Relaxed structures: GaGe2Bi

In GaGe2Bi, one Ge atom in 16 was replaced by Al, As or Sb. All runs used one cell of 32 atoms, in which the atoms and the lattice relaxed.

GaGe2Bi (I-42d), relaxed in HSE06:
{"group": "I-42d", "cell": {"a": 6.032, "c": 12.135}, "sites": [["Bi", "4b", 0, 0, 0.5], ["Ga", "4a", 0, 0, 0], ["Ge", "8d", 0.2112, 0.75, 0.125]]}

Al substituting for Ge in GaGe2Bi (I-42d), 1 in 16, relaxed in r2SCAN:
32
Lattice="6.0077 6.019 -0.0025 -6.0077 6.019 0.0025 -0.0051 6.019 12.1733" pbc="T T T"
Bi -2.996 9.042 0.022
Ga -0.003 12.028 0.022
Ge 1.237 4.541 1.508
Ge -1.251 7.498 1.529
Ge 4.748 7.529 1.523
Ge 1.267 10.516 1.527
Ga 0.002 3.027 3.013
Bi -3.023 6.032 3.047
Bi 3.013 6.007 3.055
Ga -0.006 9.021 3.051
Ge -1.514 4.251 4.532
Al -4.508 7.804 4.567
Ge 1.5 7.76 4.564
Ge -1.494 10.27 4.599
Bi -0.013 6.007 6.073
Ga -3.01 9.046 6.118
Ga 3.007 9.021 6.078
Bi 0.015 12.051 6.084
Ge -1.748 7.529 7.606
Ge 1.733 10.516 7.602
Ge -4.245 10.56 7.623
Ge -1.757 13.517 7.602
Bi 0.011 9.01 9.148
Ga 3.003 12.028 9.107
Bi -0.011 15.061 9.109
Ga -3.014 12.064 9.166
Ge 4.501 10.786 10.65
Ge 1.493 13.297 10.605
Ge 1.502 7.278 10.697
Ge -1.506 10.765 10.652
Ga 0.001 12.064 12.139
Bi 2.984 15.029 12.154

Al substituting for Ge in GaGe2Bi (I-42d), 1 in 16, relaxed in PBEsol:
32
Lattice="5.9916 6.0021 -0.001 -5.9916 6.0021 0.001 -0.0021 6.0021 12.1447" pbc="T T T"
Bi -2.987 9.018 0.025
Ga -0.004 11.99 0.024
Ge 1.234 4.534 1.503
Ge -1.247 7.474 1.526
Ge 4.733 7.504 1.52
Ge 1.264 10.486 1.525
Ga -0.002 3.022 2.997
Bi -3.019 6.017 3.044
Ga -0.005 8.992 3.042
Bi 3.007 5.987 3.052
Ge -1.513 4.236 4.52
Ge 1.497 7.739 4.554
Al -4.495 7.8 4.555
Ge -1.485 10.238 4.589
Bi -0.013 5.987 6.056
Ga -2.995 9.024 6.112
Ga 3 8.992 6.066
Bi 0.021 12.02 6.065
Ge -1.739 7.504 7.588
Ge -4.231 10.536 7.606
Ge 1.73 10.486 7.583
Ge -1.75 13.476 7.583
Bi 0.015 8.982 9.127
Ga -3.003 12.032 9.149
Ga 2.998 11.99 9.084
Bi -0.011 15.02 9.084
Ge -1.5 10.732 10.627
Ge 4.492 10.757 10.626
Ge 1.491 13.26 10.574
Ge 1.501 7.258 10.678
Ga 0.003 12.032 12.105
Bi 2.977 14.984 12.126

Al substituting for Ge in GaGe2Bi (I-42d), 1 in 16, relaxed in HSE06:
32
Lattice="6.0102 6.0252 -0.0039 -6.0102 6.0252 0.0039 -0.0078 6.0252 12.208" pbc="T T T"
Bi -2.997 9.05 0.023
Ga -0.002 12.039 0.021
Ge 1.256 4.547 1.511
Ge -1.266 7.504 1.532
Ge 4.735 7.533 1.527
Ge 1.285 10.525 1.529
Ga 0 3.035 3.017
Bi -3.024 6.038 3.052
Bi 3.014 6.015 3.064
Ga -0.006 9.03 3.057
Ge -1.515 4.271 4.549
Al -4.511 7.799 4.581
Ge 1.5 7.753 4.577
Ge -1.496 10.296 4.609
Bi -0.014 6.015 6.09
Ga 3.006 9.03 6.097
Ga -3.011 9.06 6.141
Bi 0.013 12.063 6.106
Ge -1.736 7.533 7.627
Ge 1.714 10.525 7.625
Ge -4.267 10.572 7.647
Ge -1.745 13.529 7.626
Ga 3.001 12.039 9.133
Bi -0.014 15.075 9.135
Bi 0.007 9.019 9.174
Ga -3.018 12.076 9.196
Ge 1.493 13.328 10.635
Ge 1.498 7.302 10.727
Ge -1.509 10.758 10.683
Ge 4.501 10.778 10.679
Ga -0.001 12.076 12.17
Bi 2.985 15.044 12.189

As substituting for Ge in GaGe2Bi (I-42d), 1 in 16, relaxed in r2SCAN:
32
Lattice="6.0405 6.0443 -0.0051 -6.0405 6.0443 0.0051 -0.0104 6.0443 12.1121" pbc="T T T"
Bi -3 3.03 0.02
Ga 0 6.03 0.003
Ge 1.276 4.531 1.508
Ge 4.799 7.544 1.518
Ge -1.243 7.579 1.49
Ge 1.251 10.582 1.506
Ga -0.005 3.047 3.019
Bi -2.973 6.019 3
Bi 3.012 6.057 3.02
Ga 0.006 9.069 3.02
As -4.534 7.765 4.546
Ge 1.506 7.813 4.541
Ge -1.535 10.316 4.505
Ge -1.493 4.271 4.582
Bi 0.001 6.057 6.062
Ga -3.023 9.091 6.068
Ga 3.007 9.069 6.062
Bi -0.055 12.063 6.087
Ge -1.786 7.544 7.564
Ge -4.304 10.575 7.578
Ge 1.761 10.582 7.576
Ge -1.785 13.624 7.596
Bi -0.028 9.074 9.066
Ga -3.028 12.075 9.084
Ga 3.006 12.093 9.094
Bi -0.005 15.108 9.104
Ge 1.493 7.305 10.574
Ge -1.519 10.832 10.599
Ge 4.521 10.832 10.594
Ge 1.509 13.349 10.62
Ga -0.004 6.049 12.099
Bi 3.007 9.064 12.09

As substituting for Ge in GaGe2Bi (I-42d), 1 in 16, relaxed in PBEsol:
32
Lattice="6.0236 6.0266 -0.0036 -6.0236 6.0266 0.0036 -0.0075 6.0266 12.0805" pbc="T T T"
Bi -2.989 3.023 0.023
Ga -0.002 6.009 0.009
Ge 1.273 4.514 1.506
Ge 4.79 7.522 1.515
Ge -1.239 7.562 1.486
Ge 1.247 10.554 1.5
Ga 0.001 3.032 3.017
Bi -2.96 5.999 2.988
Bi 3.005 6.04 3.011
Ga 0.009 9.045 3.013
As -4.521 7.732 4.533
Ge 1.503 7.791 4.529
Ge -1.53 10.285 4.492
Ge -1.488 4.258 4.57
Bi 0.001 6.04 6.048
Ga 2.997 9.045 6.046
Ga -3.019 9.059 6.046
Bi -0.057 12.026 6.074
Ge -1.784 7.522 7.543
Ge -4.291 10.541 7.556
Ge 1.759 10.554 7.558
Ge -1.779 13.589 7.577
Bi -0.029 9.05 9.039
Ga -3.016 12.036 9.053
Ga 2.998 12.061 9.075
Bi -0.002 15.063 9.084
Ge 1.492 7.284 10.538
Ge -1.512 10.803 10.571
Ge 4.511 10.803 10.568
Ge 1.507 13.311 10.601
Ga 0 6.035 12.064
Bi 3 9.036 12.055

As substituting for Ge in GaGe2Bi (I-42d), 1 in 16, relaxed in HSE06:
32
Lattice="6.0465 6.0497 -0.0051 -6.0465 6.0497 0.0051 -0.0103 6.0497 12.142" pbc="T T T"
Bi -3.004 3.033 0.02
Ga -0.001 6.035 0.004
Ge 1.294 4.534 1.512
Ge -1.261 7.59 1.493
Ge 4.788 7.553 1.522
Ge 1.268 10.592 1.509
Ga 0 3.047 3.03
Bi -2.975 6.025 3.008
Bi 3.014 6.063 3.025
Ga 0.007 9.077 3.029
Ge -1.539 10.342 4.514
Ge -1.492 4.292 4.595
As -4.539 7.744 4.557
Ge 1.508 7.802 4.552
Bi 0.001 6.063 6.079
Ga -3.031 9.097 6.079
Ga 3.009 9.077 6.075
Bi -0.056 12.075 6.101
Ge -1.772 7.553 7.582
Ge -4.325 10.584 7.597
Ge 1.747 10.592 7.595
Ge -1.77 13.639 7.616
Bi -0.027 9.082 9.089
Ga -3.03 12.085 9.105
Ga 3.01 12.106 9.116
Bi -0.004 15.122 9.128
Ge 1.495 7.326 10.599
Ge -1.521 10.825 10.626
Ge 4.526 10.827 10.62
Ge 1.51 13.376 10.647
Ga -0.005 6.056 12.13
Bi 3.009 9.072 12.118

Sb substituting for Ge in GaGe2Bi (I-42d), 1 in 16, relaxed in r2SCAN:
32
Lattice="6.067 6.0693 0.0036 -6.067 6.0693 -0.0036 0.0074 6.0693 12.1741" pbc="T T T"
Bi 3.036 3.044 0.001
Ge 1.278 4.592 1.49
Ge -1.229 7.616 1.482
Ge 4.772 7.576 1.497
Ge 1.241 10.59 1.489
Ga -0.094 3.125 2.934
Bi -2.942 5.97 2.931
Bi 3.026 6.078 3.049
Ga 0.015 9.091 3.042
Ge -1.522 10.355 4.53
Ge -1.506 4.286 4.599
Sb -4.547 7.805 4.563
Ge 1.52 7.84 4.566
Bi 0.013 6.078 6.083
Ga 3.024 9.091 6.09
Ga -2.934 9.194 6.195
Bi -0.086 12.039 6.198
Ge -1.733 7.576 7.636
Ge 1.798 10.59 7.643
Ge -4.306 10.662 7.639
Ge -1.799 13.686 7.647
Ga 3.045 12.135 9.135
Bi 0.003 15.183 9.131
Bi 0.017 9.095 9.161
Ga -3.034 12.153 9.162
Ge 1.52 13.405 10.622
Ge 1.526 7.336 10.684
Ge -1.51 10.877 10.651
Ge 4.557 10.878 10.655
Ga 0.013 12.153 12.141
Bi 3.029 15.164 12.145
Ga 6.069 12.135 12.176

Sb substituting for Ge in GaGe2Bi (I-42d), 1 in 16, relaxed in PBEsol:
32
Lattice="6.0485 6.0504 0.0028 -6.0485 6.0504 -0.0028 0.0058 6.0504 12.1413" pbc="T T T"
Bi 3.027 3.035 0.001
Ge 1.276 4.581 1.484
Ge 4.76 7.548 1.492
Ge -1.226 7.591 1.478
Ge 1.237 10.559 1.485
Ga -0.092 3.116 2.923
Bi -2.93 5.95 2.926
Bi 3.017 6.06 3.042
Ga 0.016 9.062 3.032
Ge -1.521 10.318 4.514
Ge -1.499 4.267 4.59
Sb -4.534 7.786 4.551
Ge 1.514 7.818 4.554
Bi 0.012 6.06 6.065
Ga 3.012 9.062 6.076
Ga -2.928 9.166 6.181
Bi -0.089 12.001 6.179
Ge -1.731 7.548 7.615
Ge -4.296 10.631 7.62
Ge 1.791 10.559 7.622
Ge -1.794 13.642 7.627
Bi 0.014 9.067 9.132
Ga -3.025 12.114 9.139
Ga 3.033 12.098 9.112
Bi 0.002 15.136 9.106
Ge -1.507 10.841 10.623
Ge 4.541 10.842 10.626
Ge 1.514 13.367 10.596
Ge 1.52 7.316 10.653
Ga 0.011 12.114 12.107
Ga 6.05 12.098 12.139
Bi 3.021 15.118 12.116

Sb substituting for Ge in GaGe2Bi (I-42d), 1 in 16, relaxed in HSE06:
32
Lattice="6.0735 6.075 0.0026 -6.0735 6.075 -0.0026 0.0054 6.075 12.2018" pbc="T T T"
Ge 1.298 4.594 1.494
Ge -1.248 7.625 1.485
Ge 4.764 7.584 1.502
Ge 1.26 10.6 1.493
Ga -0.088 3.126 2.946
Bi -2.945 5.98 2.941
Bi 3.029 6.084 3.054
Ga 0.015 9.1 3.05
Ge -1.527 10.382 4.539
Ge -1.505 4.307 4.611
Sb -4.553 7.79 4.574
Ge 1.52 7.829 4.576
Bi 0.012 6.084 6.099
Ga 3.026 9.1 6.103
Ga -2.945 9.201 6.204
Bi -0.087 12.055 6.209
Ge -1.723 7.584 7.651
Ge 1.781 10.6 7.66
Ge -4.331 10.669 7.656
Ge -1.785 13.7 7.665
Bi 0.014 9.104 9.179
Ga 3.045 12.148 9.155
Ga -3.038 12.162 9.181
Bi 0.002 15.197 9.155
Ge 1.526 7.358 10.704
Ge -1.514 10.87 10.676
Ge 4.56 10.873 10.679
Ge 1.52 13.433 10.65
Bi 3.044 9.122 12.199
Ga 6.075 12.148 12.202
Ga 0.011 12.162 12.171
Bi 3.032 15.179 12.175
